Cd2HgZnSe3S (Pmm2)

This crystal was derived from Cd2HgZnSe4 (Pmm2; itself made from CdHgSe2 by substitution) by replacing 25% of the Se by S in an ordered pattern.

Method
HSE06: hybrid DFT (our DFT code), gave the structure
r2SCAN: meta-GGA DFT (our DFT code), relaxed for itself
MACE-MPA-0: machine-learned potential, relaxed for itself

Computing times, on virtual CPUs of a shared AMD EPYC server
Method | k-points | One run
HSE06 (our DFT code) | 5×3×4 | 75 s on 2 CPUs
r2SCAN (our DFT code) | 6×3×4 | 64 s on 1 CPU
GLLB-SC (GPAW) | 6×3×4 | not given
MACE-MPA-0 | n/a | under 1 s on 1 CPU
One run is the wall time to compute the 8-atom cell from scratch, at fixed geometry with those k-points, plus any analysis of its bands, orbitals and charges, which differs between methods. Semilocal runs correct the energies, forces and stresses of HSE06 (our DFT code) for a coarse k-mesh, and a single run's time leaves them out.

Spin-orbit coupling is left out of the properties listed below, though the crystal holds Hg. The formation energy's elemental references include the S8 molecule.

Structure
The crystal is orthorhombic (Pmm2). Its primitive cell in POSCAR format:
Cd2HgZnSe3S
1.0
4.1937 0 0
0 8.4831 0
0 0 5.977
Zn S Se Cd Hg
1 1 3 2 1
Direct
0 0 0.9846
0.5 0 0.7794
0 0.2311 0.2377
0.5 0.5 0.7362
0 0.7689 0.2377
0.5 0.2329 0.5074
0.5 0.7671 0.5074
0 0.5 0.0096

Properties
Band gap (eV): HSE06 gives 1.13, r2SCAN gives 0.65
Formation energy (eV/atom): HSE06 gives −0.672, r2SCAN gives −0.657, MACE-MPA-0 gives −0.540
Volume per atom (Å³): HSE06 gives 26.58, r2SCAN gives 26.38, MACE-MPA-0 gives 27.54
Bulk modulus (GPa): MACE-MPA-0 gives 44
Harmonic-mean electron mass (m_e): r2SCAN gives 0.080
Shear modulus (GPa): MACE-MPA-0 gives 15

In HSE06 the gap is direct. OptB88-vdW in the program VASP disagrees on the band gap, giving 0.10 eV. PBEsol in our DFT code disagrees on the band gap, giving 0.17 eV.

Stability
At 0 K, HSE06 finds no imaginary vibration at the zone centre. Its HSE06 energy of mixing from Cd2HgZnSe4 and Cd2HgZnS4 in the Pmm2 structure is +3 meV/atom.